Relaxed structures: CdHg3S2Te2

A uniaxial stress strained CdHg3S2Te2 along [1-100]. Positive strain is tensile. Indices refer to the conventional cell of the ordered crystal (R3m). The atoms and the rest of the lattice relaxed, so that the only stress is the imposed one.

CdHg3S2Te2 (R3m), relaxed in PBEsol (VASP):
{"group": "R3m", "cell": {"a": 4.377, "c": 43.107}, "sites": [["Cd", "3a", 0, 0, 0.7504], ["Hg", "3a", 0, 0, 0.2497], ["Hg", "3a", 0, 0, 0.5083], ["Hg", "3a", 0, 0, 0.9925], ["S", "3a", 0, 0, 0.3092], ["S", "3a", 0, 0, 0.5668], ["Te", "3a", 0, 0, 0.0579], ["Te", "3a", 0, 0, 0.8151]]}

CdHg3S2Te2 (R3m), relaxed in MS-PBEl (VASP):
{"group": "R3m", "cell": {"a": 4.436, "c": 43.487}, "sites": [["Cd", "3a", 0, 0, 0.2495], ["Hg", "3a", 0, 0, 0.0065], ["Hg", "3a", 0, 0, 0.4929], ["Hg", "3a", 0, 0, 0.7502], ["S", "3a", 0, 0, 0.4339], ["S", "3a", 0, 0, 0.6907], ["Te", "3a", 0, 0, 0.1846], ["Te", "3a", 0, 0, 0.9416]]}

CdHg3S2Te2 (R3m), -2% uniaxial strain along [1-100], relaxed in r2SCAN (VASP):
{"group": "Cm", "cell": {"a": 7.507, "b": 4.47, "c": 14.783, "beta": 100.78}, "sites": [["Cd", "2a", 0.253, 0, 0.7488], ["Hg", "2a", 0.0082, 0, 0.0221], ["Hg", "2a", 0.248, 0.5, 0.2503], ["Hg", "2a", 0.4941, 0, 0.475], ["S", "2a", 0.1901, 0.5, 0.0728], ["S", "2a", 0.4296, 0, 0.2998], ["Te", "2a", 0.1839, 0, 0.5548], ["Te", "2a", 0.443, 0.5, 0.8265]]}

CdHg3S2Te2 (R3m), -2% uniaxial strain along [1-100], relaxed in PBEsol (VASP):
{"group": "Cm", "cell": {"a": 7.429, "b": 4.423, "c": 14.677, "beta": 100.68}, "sites": [["Cd", "2a", 0.2473, 0.5, 0.2516], ["Hg", "2a", 0.0065, 0.5, 0.5254], ["Hg", "2a", 0.2512, 0, 0.7497], ["Hg", "2a", 0.4914, 0.5, 0.9779], ["S", "2a", 0.07, 0.5, 0.7001], ["S", "2a", 0.3099, 0, 0.9272], ["Te", "2a", 0.0572, 0, 0.1733], ["Te", "2a", 0.3164, 0.5, 0.4448]]}

CdHg3S2Te2 (R3m), -2% uniaxial strain along [1-100], relaxed in MS-PBEl (VASP):
{"group": "Cm", "cell": {"a": 7.529, "b": 4.48, "c": 14.806, "beta": 100.71}, "sites": [["Cd", "2a", 0.2513, 0, 0.748], ["Hg", "2a", 0.0069, 0, 0.019], ["Hg", "2a", 0.248, 0.5, 0.2503], ["Hg", "2a", 0.4959, 0, 0.4781], ["S", "2a", 0.1905, 0.5, 0.0727], ["S", "2a", 0.4315, 0, 0.3022], ["Te", "2a", 0.1844, 0, 0.5544], ["Te", "2a", 0.4414, 0.5, 0.8253]]}

CdHg3S2Te2 (R3m), -1% uniaxial strain along [1-100], relaxed in r2SCAN (VASP):
{"group": "Cm", "cell": {"a": 7.583, "b": 4.447, "c": 14.735, "beta": 100.39}, "sites": [["Cd", "2a", 0.2513, 0, 0.749], ["Hg", "2a", 0.0078, 0, 0.0223], ["Hg", "2a", 0.2491, 0.5, 0.2505], ["Hg", "2a", 0.4933, 0, 0.4753], ["S", "2a", 0.1904, 0.5, 0.0725], ["S", "2a", 0.4313, 0, 0.2996], ["Te", "2a", 0.1843, 0, 0.5546], ["Te", "2a", 0.4424, 0.5, 0.8262]]}

CdHg3S2Te2 (R3m), -1% uniaxial strain along [1-100], relaxed in PBEsol (VASP):
{"group": "Cm", "cell": {"a": 7.505, "b": 4.402, "c": 14.631, "beta": 100.33}, "sites": [["Cd", "2a", 0.2485, 0.5, 0.2514], ["Hg", "2a", 0.007, 0.5, 0.5251], ["Hg", "2a", 0.2507, 0, 0.7494], ["Hg", "2a", 0.4922, 0.5, 0.9776], ["S", "2a", 0.0687, 0.5, 0.7004], ["S", "2a", 0.3098, 0, 0.9275], ["Te", "2a", 0.0573, 0, 0.1736], ["Te", "2a", 0.3158, 0.5, 0.4451]]}

CdHg3S2Te2 (R3m), -1% uniaxial strain along [1-100], relaxed in MS-PBEl (VASP):
{"group": "Cm", "cell": {"a": 7.606, "b": 4.459, "c": 14.762, "beta": 100.36}, "sites": [["Cd", "2a", 0.2496, 0, 0.7482], ["Hg", "2a", 0.0072, 0, 0.0192], ["Hg", "2a", 0.2495, 0.5, 0.2505], ["Hg", "2a", 0.4945, 0, 0.4784], ["S", "2a", 0.191, 0.5, 0.0725], ["S", "2a", 0.433, 0, 0.302], ["Te", "2a", 0.1844, 0, 0.5541], ["Te", "2a", 0.4408, 0.5, 0.825]]}

CdHg3S2Te2 (R3m), +1% uniaxial strain along [1-100], relaxed in r2SCAN (VASP):
{"group": "Cm", "cell": {"a": 7.737, "b": 4.398, "c": 14.648, "beta": 99.66}, "sites": [["Cd", "2a", 0.2481, 0, 0.7494], ["Hg", "2a", 0.0074, 0, 0.0227], ["Hg", "2a", 0.2515, 0.5, 0.2509], ["Hg", "2a", 0.4903, 0, 0.4758], ["S", "2a", 0.1912, 0.5, 0.0722], ["S", "2a", 0.435, 0, 0.2992], ["Te", "2a", 0.1851, 0, 0.5541], ["Te", "2a", 0.4415, 0.5, 0.8257]]}

CdHg3S2Te2 (R3m), +1% uniaxial strain along [1-100], relaxed in PBEsol (VASP):
{"group": "Cm", "cell": {"a": 7.656, "b": 4.351, "c": 14.548, "beta": 99.64}, "sites": [["Cd", "2a", 0.2482, 0, 0.7491], ["Hg", "2a", 0.0071, 0, 0.0227], ["Hg", "2a", 0.251, 0.5, 0.2509], ["Hg", "2a", 0.4902, 0, 0.4754], ["S", "2a", 0.1912, 0.5, 0.0722], ["S", "2a", 0.4349, 0, 0.2993], ["Te", "2a", 0.1855, 0, 0.5545], ["Te", "2a", 0.4419, 0.5, 0.8259]]}

CdHg3S2Te2 (R3m), +1% uniaxial strain along [1-100], relaxed in MS-PBEl (VASP):
{"group": "Cm", "cell": {"a": 7.76, "b": 4.413, "c": 14.679, "beta": 99.71}, "sites": [["Cd", "2a", 0.2487, 0, 0.7488], ["Hg", "2a", 0.0069, 0, 0.0195], ["Hg", "2a", 0.2511, 0.5, 0.2508], ["Hg", "2a", 0.491, 0, 0.4789], ["S", "2a", 0.191, 0.5, 0.072], ["S", "2a", 0.4348, 0, 0.3017], ["Te", "2a", 0.1847, 0, 0.5537], ["Te", "2a", 0.4418, 0.5, 0.8245]]}

CdHg3S2Te2 (R3m), +2% uniaxial strain along [1-100], relaxed in r2SCAN (VASP):
{"group": "Cm", "cell": {"a": 7.813, "b": 4.378, "c": 14.6, "beta": 99.37}, "sites": [["Cd", "2a", 0.2464, 0, 0.7497], ["Hg", "2a", 0.0072, 0, 0.0229], ["Hg", "2a", 0.2529, 0.5, 0.2511], ["Hg", "2a", 0.4894, 0, 0.4761], ["S", "2a", 0.1914, 0.5, 0.072], ["S", "2a", 0.4364, 0, 0.299], ["Te", "2a", 0.1854, 0, 0.5538], ["Te", "2a", 0.4408, 0.5, 0.8254]]}

CdHg3S2Te2 (R3m), +2% uniaxial strain along [1-100], relaxed in PBEsol (VASP):
{"group": "Cm", "cell": {"a": 7.732, "b": 4.332, "c": 14.501, "beta": 99.35}, "sites": [["Cd", "2a", 0.2469, 0, 0.7493], ["Hg", "2a", 0.0068, 0, 0.0229], ["Hg", "2a", 0.2518, 0.5, 0.2511], ["Hg", "2a", 0.4894, 0, 0.4757], ["S", "2a", 0.1915, 0.5, 0.072], ["S", "2a", 0.4362, 0, 0.2991], ["Te", "2a", 0.1858, 0, 0.5542], ["Te", "2a", 0.4416, 0.5, 0.8256]]}

CdHg3S2Te2 (R3m), +2% uniaxial strain along [1-100], relaxed in MS-PBEl (VASP):
{"group": "Cm", "cell": {"a": 7.837, "b": 4.395, "c": 14.633, "beta": 99.43}, "sites": [["Cd", "2a", 0.2463, 0, 0.7492], ["Hg", "2a", 0.0073, 0, 0.0196], ["Hg", "2a", 0.2542, 0.5, 0.2508], ["Hg", "2a", 0.4899, 0, 0.4793], ["S", "2a", 0.1908, 0.5, 0.0718], ["S", "2a", 0.4365, 0, 0.3015], ["Te", "2a", 0.1847, 0, 0.5535], ["Te", "2a", 0.4403, 0.5, 0.8243]]}

CdHg3S2Te2 (R3m), +2% uniaxial strain along [1-100], other dimensions held, relaxed in r2SCAN (VASP):
{"group": "Cm", "cell": {"a": 7.813, "b": 4.422, "c": 14.7, "beta": 100.2}, "sites": [["Cd", "2a", 0.2475, 0, 0.7497], ["Hg", "2a", 0.006, 0, 0.0226], ["Hg", "2a", 0.2511, 0.5, 0.2509], ["Hg", "2a", 0.4904, 0, 0.4764], ["S", "2a", 0.191, 0.5, 0.0721], ["S", "2a", 0.4354, 0, 0.2995], ["Te", "2a", 0.1865, 0, 0.5538], ["Te", "2a", 0.4422, 0.5, 0.8251]]}

CdHg3S2Te2 (R3m), +2% uniaxial strain along [1-100], other dimensions held, relaxed in PBEsol (VASP):
{"group": "Cm", "cell": {"a": 7.732, "b": 4.377, "c": 14.598, "beta": 100.17}, "sites": [["Cd", "2a", 0.2522, 0.5, 0.2506], ["Hg", "2a", 0.0097, 0.5, 0.5239], ["Hg", "2a", 0.2497, 0, 0.7491], ["Hg", "2a", 0.494, 0.5, 0.9774], ["S", "2a", 0.0649, 0.5, 0.7004], ["S", "2a", 0.3088, 0, 0.928], ["Te", "2a", 0.0574, 0, 0.1747], ["Te", "2a", 0.3133, 0.5, 0.4459]]}

CdHg3S2Te2 (R3m), +2% uniaxial strain along [1-100], other dimensions held, relaxed in MS-PBEl (VASP):
{"group": "Cm", "cell": {"a": 7.836, "b": 4.436, "c": 14.728, "beta": 100.22}, "sites": [["Cd", "2a", 0.2482, 0, 0.7492], ["Hg", "2a", 0.0061, 0, 0.0193], ["Hg", "2a", 0.2516, 0.5, 0.2507], ["Hg", "2a", 0.4906, 0, 0.4795], ["S", "2a", 0.1906, 0.5, 0.0719], ["S", "2a", 0.4351, 0, 0.302], ["Te", "2a", 0.1855, 0, 0.5535], ["Te", "2a", 0.4423, 0.5, 0.824]]}
